Relaxed structures: Ca2SiO4

In Ca2SiO4, one Ca atom in 10 was replaced by Zr, Hf or Ta. All runs used one cell of 35 atoms, in which the atoms and the lattice relaxed.

Zr substituting for Ca in Ca2SiO4 (I4/mmm), 1 in 10, relaxed in HSE06:
{"group": "I4", "cell": {"a": 7.922, "c": 11.748}, "sites": [["Ca", "2a", 0, 0, 0.2452], ["Ca", "8c", 0.1, 0.2986, 0.7474], ["Ca", "8c", 0.1102, 0.3062, 0.4516], ["O", "2a", 0, 0, 0.4417], ["O", "2a", 0, 0, 0.7702], ["O", "4b", 0, 0.5, 0.1011], ["O", "8c", 0.0988, 0.8034, 0.6027], ["O", "8c", 0.0991, 0.2996, 0.254], ["O", "8c", 0.0996, 0.8019, 0.0994], ["O", "8c", 0.1017, 0.3024, 0.9472], ["Si", "2a", 0, 0, 0.5879], ["Si", "8c", 0.1003, 0.3011, 0.1011], ["Zr", "2a", 0, 0, 0.9388]]}

Zr substituting for Ca in Ca2SiO4 (I4/mmm), 1 in 10, relaxed in PBEsol:
{"group": "I4", "cell": {"a": 7.909, "c": 11.719}, "sites": [["Ca", "2a", 0, 0, 0.2458], ["Ca", "8c", 0.0992, 0.2972, 0.7487], ["Ca", "8c", 0.1104, 0.3069, 0.4503], ["O", "2a", 0, 0, 0.4398], ["O", "2a", 0, 0, 0.774], ["O", "4b", 0, 0.5, 0.1001], ["O", "8c", 0.0987, 0.2996, 0.2548], ["O", "8c", 0.0991, 0.8027, 0.0987], ["O", "8c", 0.0994, 0.8038, 0.6029], ["O", "8c", 0.1014, 0.2998, 0.9459], ["Si", "2a", 0, 0, 0.5862], ["Si", "8c", 0.1005, 0.3014, 0.1015], ["Zr", "2a", 0, 0, 0.9424]]}

Zr substituting for Ca in Ca2SiO4 (I4/mmm), 1 in 10, relaxed in r2SCAN:
{"group": "I4", "cell": {"a": 7.92, "c": 11.767}, "sites": [["Ca", "2a", 0, 0, 0.2455], ["Ca", "8c", 0.0999, 0.2983, 0.7481], ["Ca", "8c", 0.1094, 0.3062, 0.451], ["O", "2a", 0, 0, 0.4412], ["O", "2a", 0, 0, 0.7719], ["O", "4b", 0, 0.5, 0.1009], ["O", "8c", 0.0989, 0.8036, 0.6029], ["O", "8c", 0.099, 0.2994, 0.2541], ["O", "8c", 0.0995, 0.8021, 0.099], ["O", "8c", 0.1018, 0.302, 0.9468], ["Si", "2a", 0, 0, 0.5871], ["Si", "8c", 0.1005, 0.3013, 0.1013], ["Zr", "2a", 0, 0, 0.9404]]}

Hf substituting for Ca in Ca2SiO4 (I4/mmm), 1 in 10, relaxed in HSE06:
35
Lattice="-7.131 3.5755 0.0163 -3.5613 -7.1426 -0.0303 -5.3469 -1.7582 5.8106" pbc="T T T"
Si -3.6 -7.124 -0.025
O -3.564 -5.329 -0.005
O -8.909 -3.571 0.034
Si -3.623 -3.587 0.022
Si -7.094 0.001 0.031
O -7.157 -5.3 0.083
O -5.395 -3.532 0.1
O -5.34 -0.01 0.058
O -1.796 0.125 0.059
Ca -8.851 -5.36 1.729
Ca -5.444 -5.384 1.733
Ca -8.93 -1.775 1.711
Ca -5.378 -1.776 1.747
Ca -8.911 1.807 1.687
O -10.699 -3.583 1.79
O -3.526 -3.508 1.773
O -3.567 -0.156 1.764
O -7.172 0.022 1.788
O -7.175 -3.401 1.998
Ca -7.157 -7.078 4.019
O -12.459 -5.337 3.998
O -9.05 -5.303 4.033
Hf -7.146 -3.958 3.984
O -12.378 -1.683 4.045
O -8.961 -1.671 4.035
O -5.338 -1.73 4.032
Ca -10.682 -3.529 4.097
Ca -7.159 -0.02 4.129
Ca -10.709 0.058 4.138
O -8.795 -3.554 5.648
Si -12.502 -5.301 5.742
O -7.128 -5.349 5.686
O -12.59 0.04 5.747
O -12.489 -3.539 5.794
Si -8.888 -1.774 5.808

Hf substituting for Ca in Ca2SiO4 (I4/mmm), 1 in 10, relaxed in PBEsol:
35
Lattice="-7.0987 3.5629 0.0119 -3.5441 -7.1151 -0.0185 -5.3232 -1.76 5.8135" pbc="T T T"
Si -3.58 -7.097 -0.006
O -3.534 -5.315 -0.009
O -8.874 -3.573 0.029
Si -3.591 -3.574 0.032
O -7.119 -1.781 0
Si -7.073 -0.004 0.037
O -5.319 -0.006 0.035
Si -3.529 0 0.006
O -7.122 -5.287 0.077
O -5.362 -3.518 0.09
O -1.788 0.13 0.082
Ca -8.884 -1.791 1.731
Ca -8.874 1.809 1.706
Ca -8.803 -5.33 1.751
Ca -5.416 -5.34 1.753
O -10.64 -3.569 1.812
O -3.511 -3.506 1.794
Ca -5.358 -1.775 1.757
O -3.57 -0.122 1.789
O -7.136 0.024 1.803
O -7.135 -3.415 2.015
Ca -7.121 -7.029 4.022
O -12.403 -5.327 3.984
O -8.97 -5.289 4.025
Hf -7.109 -3.873 4.014
O -5.352 -1.765 4.021
O -12.362 -1.705 4.033
O -8.886 -1.704 4.024
Ca -10.616 -3.523 4.088
Ca -10.687 0.042 4.118
Ca -7.114 -0.029 4.116
Si -12.445 -5.295 5.728
O -7.099 -5.327 5.698
O -8.746 -3.542 5.676
O -12.555 0.029 5.743

Hf substituting for Ca in Ca2SiO4 (I4/mmm), 1 in 10, relaxed in r2SCAN:
35
Lattice="-7.1167 3.5673 0.0129 -3.5541 -7.1262 -0.0228 -5.3364 -1.7602 5.8371" pbc="T T T"
Si -3.59 -7.107 -0.015
O -3.553 -5.321 -0.005
O -8.888 -3.566 0.031
Si -3.612 -3.581 0.029
Si -7.084 -0.002 0.036
O -5.331 -0.007 0.05
Si -3.537 -0.009 0.002
O -7.141 -5.288 0.076
O -5.386 -3.528 0.092
O -1.793 0.12 0.066
Ca -8.907 -1.783 1.727
Ca -8.894 1.805 1.699
Ca -5.434 -5.358 1.753
Ca -8.828 -5.34 1.75
O -10.671 -3.573 1.805
O -3.527 -3.51 1.789
Ca -5.37 -1.778 1.759
O -3.567 -0.132 1.78
O -7.155 0.019 1.8
O -7.156 -3.399 2.041
Ca -7.143 -7.048 4.034
O -12.435 -5.331 4.001
Hf -7.131 -3.919 4.017
O -5.34 -1.747 4.049
O -9.02 -5.298 4.053
Ca -10.653 -3.52 4.108
O -12.369 -1.699 4.063
O -8.93 -1.691 4.052
Ca -10.701 0.046 4.144
Ca -7.134 -0.03 4.136
Si -12.477 -5.298 5.735
O -7.116 -5.338 5.724
O -8.784 -3.55 5.696
O -12.466 -3.544 5.828
O -12.565 0.033 5.776

Ta substituting for Ca in Ca2SiO4 (I4/mmm), 1 in 10, spin-polarized, relaxed in HSE06:
35
Lattice="-7.1138 3.5411 0.0212 -3.557 -7.0823 -0.0274 -5.3403 -1.7457 5.8625" pbc="T T T"
Si -10.675 -3.555 0.025
Si -3.541 -3.522 0.015
O -1.79 -0.092 0.015
Si -7.136 0.036 0.044
Si -3.578 -0.029 0.039
O -8.896 -0.023 0.149
O -3.623 -1.778 0.155
O -7.063 1.78 0.157
Ca -8.853 -5.292 1.709
Ca -5.348 -5.288 1.686
O -7.087 -3.656 1.699
Ca -8.878 -1.802 1.721
Ca -5.397 -1.799 1.719
Ca -8.901 1.769 1.74
O -3.613 -3.626 1.824
O -10.673 -3.464 1.82
O -3.587 0.065 1.835
O -7.062 -0.026 1.854
Ta -7.129 -3.348 3.875
O -12.475 -5.273 3.998
Ca -7.104 -6.968 4.141
O -8.756 -5.11 4.065
O -8.84 -1.876 4.081
O -5.413 -1.854 4.08
O -12.591 -1.59 4.091
Ca -7.139 -0.062 4.149
Ca -10.621 -3.532 4.154
Ca -10.75 0.022 4.162
O -8.92 -7.061 5.741
O -14.235 -5.272 5.822
Si -12.452 -5.304 5.773
O -10.671 -5.31 5.764
O -12.446 -3.51 5.825
O -10.69 -1.746 5.809
O -8.896 -0.009 5.771

Ta substituting for Ca in Ca2SiO4 (I4/mmm), 1 in 10, spin-polarized, relaxed in PBEsol:
35
Lattice="-7.1153 3.5381 0.0222 -3.5573 -7.0755 -0.023 -5.3433 -1.7463 5.8428" pbc="T T T"
Si -10.675 -3.552 0.034
Si -3.542 -3.519 0.023
Si -3.584 -0.032 0.046
Si -7.136 0.04 0.051
O -3.64 -1.778 0.182
O -8.897 -0.027 0.17
O -7.048 1.781 0.181
Ca -8.843 -5.282 1.722
Ca -5.353 -5.275 1.696
O -7.078 -3.653 1.708
Ca -8.877 -1.806 1.729
Ca -5.41 -1.804 1.725
Ca -8.903 1.769 1.739
O -3.62 -3.638 1.834
O -10.69 -3.445 1.83
O -3.58 0.077 1.843
O -7.053 -0.03 1.864
Ta -7.135 -3.329 3.86
O -12.485 -5.272 3.972
O -8.735 -5.074 4.047
Ca -7.101 -6.953 4.125
Ca -10.613 -3.535 4.136
O -8.839 -1.893 4.058
O -5.422 -1.876 4.052
O -12.621 -1.559 4.071
Ca -7.149 -0.08 4.123
Ca -10.761 0.022 4.143
O -8.932 -7.058 5.702
Si -12.453 -5.3 5.749
O -10.673 -5.311 5.735
O -8.893 -0.014 5.748
O -14.238 -5.263 5.81
O -12.446 -3.505 5.797
O -7.135 -1.877 5.83
O -10.694 -1.745 5.777

Ta substituting for Ca in Ca2SiO4 (I4/mmm), 1 in 10, spin-polarized, relaxed in r2SCAN:
35
Lattice="-7.1155 3.5417 0.0244 -3.5569 -7.0817 -0.0338 -5.3411 -1.7398 5.8674" pbc="T T T"
Si -10.673 -3.554 0.023
Si -3.541 -3.52 0.01
Si -7.138 0.037 0.042
Si -3.581 -0.028 0.04
O -3.625 -1.777 0.147
O -8.898 -0.019 0.139
O -7.063 1.78 0.149
Ca -8.86 -5.295 1.711
Ca -5.346 -5.29 1.688
O -7.087 -3.673 1.707
Ca -8.878 -1.798 1.728
Ca -5.396 -1.798 1.725
Ca -8.904 1.771 1.746
O -3.608 -3.62 1.827
O -10.682 -3.469 1.822
O -3.581 0.061 1.84
O -7.069 -0.019 1.859
Ta -7.132 -3.318 3.871
O -12.477 -5.265 3.999
Ca -7.106 -6.97 4.135
O -8.765 -5.108 4.056
O -8.852 -1.863 4.081
O -5.404 -1.839 4.079
O -12.586 -1.59 4.085
Ca -7.135 -0.043 4.148
Ca -10.632 -3.523 4.152
Ca -10.745 0.025 4.162
O -8.921 -7.054 5.748
O -14.236 -5.267 5.831
Si -12.453 -5.3 5.781
O -10.672 -5.303 5.771
O -12.45 -3.505 5.837
O -10.693 -1.74 5.821
O -8.894 -0.004 5.779
O -7.131 -1.839 5.866
